Relaxed structures: B2NP

Biaxial strain was applied to B2NP in the (100) plane. Positive strain is tensile. Indices refer to the conventional cell of the ordered crystal (Pmc21). The atoms and the rest of the lattice relaxed, so that the only stress is the imposed one.

B2NP (Pmc21), relaxed in GAM (VASP):
{"group": "Pmc2_1", "cell": {"a": 2.882, "b": 5.04, "c": 4.779}, "sites": [["B", "2a", 0, 0.3621, 0.5284], ["B", "2b", 0.5, 0.2091, 0.9733], ["N", "2a", 0, 0.3543, 0.8737], ["P", "2b", 0.5, 0.1655, 0.3747]]}

B2NP (Pmc21), -1.2% biaxial strain in the (100) plane, relaxed in r2SCAN (VASP):
{"group": "Pmc2_1", "cell": {"a": 2.894, "b": 4.97, "c": 4.726}, "sites": [["B", "2a", 0, 0.3617, 0.5298], ["B", "2b", 0.5, 0.2113, 0.9721], ["N", "2a", 0, 0.3551, 0.8734], ["P", "2b", 0.5, 0.1662, 0.3747]]}

B2NP (Pmc21), -1.2% biaxial strain in the (100) plane, relaxed in PBEsol (Quantum ESPRESSO):
{"group": "Pmc2_1", "cell": {"a": 2.878, "b": 4.961, "c": 4.708}, "sites": [["B", "2a", 0, 0.3622, 0.5316], ["B", "2b", 0.5, 0.2146, 0.9702], ["N", "2a", 0, 0.3565, 0.8736], ["P", "2b", 0.5, 0.1642, 0.3746]]}

B2NP (Pmc21), -1.2% biaxial strain in the (100) plane, relaxed in GAM (VASP):
{"group": "Pmc2_1", "cell": {"a": 2.89, "b": 4.98, "c": 4.722}, "sites": [["B", "2a", 0, 0.3613, 0.5288], ["B", "2b", 0.5, 0.2104, 0.9726], ["N", "2a", 0, 0.3546, 0.8736], ["P", "2b", 0.5, 0.1649, 0.375]]}

B2NP (Pmc21), -2.4% biaxial strain in the (100) plane, relaxed in r2SCAN (VASP):
{"group": "Pmc2_1", "cell": {"a": 2.905, "b": 4.91, "c": 4.669}, "sites": [["B", "2a", 0, 0.3607, 0.53], ["B", "2b", 0.5, 0.2124, 0.9716], ["N", "2a", 0, 0.3551, 0.8735], ["P", "2b", 0.5, 0.1658, 0.3749]]}

B2NP (Pmc21), -2.4% biaxial strain in the (100) plane, relaxed in PBEsol (Quantum ESPRESSO):
{"group": "Pmc2_1", "cell": {"a": 2.89, "b": 4.901, "c": 4.65}, "sites": [["B", "2a", 0, 0.361, 0.5317], ["B", "2b", 0.5, 0.2159, 0.9697], ["N", "2a", 0, 0.3564, 0.8738], ["P", "2b", 0.5, 0.1637, 0.3748]]}

B2NP (Pmc21), -2.4% biaxial strain in the (100) plane, relaxed in GAM (VASP):
{"group": "Pmc2_1", "cell": {"a": 2.9, "b": 4.919, "c": 4.664}, "sites": [["B", "2a", 0, 0.3602, 0.529], ["B", "2b", 0.5, 0.212, 0.9719], ["N", "2a", 0, 0.3548, 0.8737], ["P", "2b", 0.5, 0.1642, 0.3754]]}

B2NP (Pmc21), -3.6% biaxial strain in the (100) plane, relaxed in r2SCAN (VASP):
{"group": "Pmc2_1", "cell": {"a": 2.917, "b": 4.849, "c": 4.611}, "sites": [["B", "2a", 0, 0.3595, 0.5301], ["B", "2b", 0.5, 0.2139, 0.971], ["N", "2a", 0, 0.355, 0.8737], ["P", "2b", 0.5, 0.1654, 0.3752]]}

B2NP (Pmc21), -3.6% biaxial strain in the (100) plane, relaxed in PBEsol (Quantum ESPRESSO):
{"group": "Pmc2_1", "cell": {"a": 2.904, "b": 4.841, "c": 4.593}, "sites": [["B", "2a", 0, 0.3597, 0.5316], ["B", "2b", 0.5, 0.2175, 0.9691], ["N", "2a", 0, 0.3563, 0.8742], ["P", "2b", 0.5, 0.1632, 0.3752]]}

B2NP (Pmc21), -3.6% biaxial strain in the (100) plane, relaxed in GAM (VASP):
{"group": "Pmc2_1", "cell": {"a": 2.911, "b": 4.859, "c": 4.607}, "sites": [["B", "2a", 0, 0.3589, 0.5292], ["B", "2b", 0.5, 0.2139, 0.9711], ["N", "2a", 0, 0.355, 0.8739], ["P", "2b", 0.5, 0.1635, 0.3758]]}

B2NP (Pmc21), -3.6% biaxial strain in the (100) plane, other dimensions held, relaxed in r2SCAN (VASP):
{"group": "Pmc2_1", "cell": {"a": 2.885, "b": 4.849, "c": 4.611}, "sites": [["B", "2a", 0, 0.3596, 0.5305], ["B", "2b", 0.5, 0.2142, 0.9709], ["N", "2a", 0, 0.3553, 0.8738], ["P", "2b", 0.5, 0.1645, 0.3748]]}

B2NP (Pmc21), -3.6% biaxial strain in the (100) plane, other dimensions held, relaxed in PBEsol (Quantum ESPRESSO):
{"group": "Pmc2_1", "cell": {"a": 2.868, "b": 4.841, "c": 4.593}, "sites": [["B", "2a", 0, 0.3599, 0.532], ["B", "2b", 0.5, 0.2178, 0.9691], ["N", "2a", 0, 0.3568, 0.8742], ["P", "2b", 0.5, 0.1622, 0.3747]]}

B2NP (Pmc21), -3.6% biaxial strain in the (100) plane, other dimensions held, relaxed in GAM (VASP):
{"group": "Pmc2_1", "cell": {"a": 2.882, "b": 4.859, "c": 4.607}, "sites": [["B", "2a", 0, 0.3592, 0.5296], ["B", "2b", 0.5, 0.2143, 0.9711], ["N", "2a", 0, 0.3553, 0.874], ["P", "2b", 0.5, 0.1627, 0.3754]]}
